Relaxed structures: HfNi2

In HfNi2, a fraction x of the Hf atoms was replaced by Y. Every composition used one cell of 6 atoms with 2 of these sites, and the atoms and the lattice relaxed.

HfNi2 (Fd-3m), relaxed in vdW-DF-C09 (SIESTA):
{"group": "Fd-3m", "origin": 2, "cell": {"a": 6.817}, "sites": [["Hf", "8b", 0.125, 0.125, 0.625], ["Ni", "16c", 0, 0, 0]]}

YHfNi4 (F-43m), relaxed in PBEsol (GPAW):
{"group": "F-43m", "cell": {"a": 6.954}, "sites": [["Hf", "4a", 0, 0, 0], ["Ni", "16e", 0.1255, 0.1255, 0.3745], ["Y", "4d", 0.25, 0.25, 0.75]]}

YHfNi4 (F-43m), relaxed in r2SCAN (VASP):
{"group": "F-43m", "cell": {"a": 6.989}, "sites": [["Hf", "4a", 0, 0, 0], ["Ni", "16e", 0.1257, 0.1257, 0.6257], ["Y", "4c", 0.25, 0.25, 0.25]]}

YHfNi4 (F-43m), relaxed in vdW-DF-C09 (SIESTA):
{"group": "F-43m", "cell": {"a": 6.927}, "sites": [["Hf", "4a", 0, 0, 0], ["Ni", "16e", 0.1257, 0.1257, 0.6257], ["Y", "4c", 0.25, 0.25, 0.25]]}

YNi2 (Fd-3m), relaxed in PBE (Quantum ESPRESSO):
{"group": "Fd-3m", "origin": 2, "cell": {"a": 7.186}, "sites": [["Ni", "16c", 0, 0, 0], ["Y", "8b", 0.125, 0.125, 0.625]]}

YNi2 (Fd-3m), relaxed in vdW-DF-C09 (SIESTA):
{"group": "Fd-3m", "origin": 2, "cell": {"a": 7.03}, "sites": [["Ni", "16d", 0, 0, 0.5], ["Y", "8a", 0.125, 0.125, 0.125]]}
